Crystal record: RhPtCuAl3 (Pmmm)

RhPtCuAl3 was modelled from RuPtCuAl3 (Pmmm; itself made from Al2Cu by substitution) by replacing Ru by Rh.

How was it computed?
Structure relaxed by PBEsol in the program VASP. Relaxed separately: the machine-learned potential PET-OMAD-S.

Computing times, on virtual CPUs of a shared server
Method | k-points | One run
PBEsol (VASP) | 14×10×5 | 5.3 min on 1 CPU
PET-OMAD-S | n/a | under 1 s on 1 CPU
One run is the wall time to compute the 6-atom cell from scratch, at fixed geometry with those k-points, plus any analysis of its bands, orbitals and charges, which differs between methods.

A machine-learned potential finds that this structure, once disturbed, distorts and gains at least 234 meV per atom. The density of states is a broadened average over interpolated bands, and can be 20% or more from the value at the Fermi level itself.

Where are the atoms?
data_RhPtCuAl3
_symmetry_space_group_name_H-M 'Pmmm'
_symmetry_Int_Tables_number 47
_cell_length_a 2.812
_cell_length_b 4.158
_cell_length_c 8.17
_cell_angle_alpha 90
_cell_angle_beta 90
_cell_angle_gamma 90
loop_
_atom_site_label
_atom_site_fract_x
_atom_site_fract_y
_atom_site_fract_z
Al1 0.5 0 0.2404
Al2 0.5 0.5 0.5
Cu1 0 0 0
Rh1 0 0 0.5
Pt1 0.5 0.5 0

What is known of its stability?
At 0 K, PET-OMAD-S finds it unstable, with imaginary vibration at the zone centre (down to 65i cm⁻¹).

What does the calculation predict?
Method | Formation energy (eV/atom) | Volume per atom (Å³) | Density of states at E_F (states/eV per atom)
PBEsol | −0.436 | 15.92 | 0.36
PET-OMAD-S | −0.454 | 15.90 | n/a

It has no band gap in PBEsol.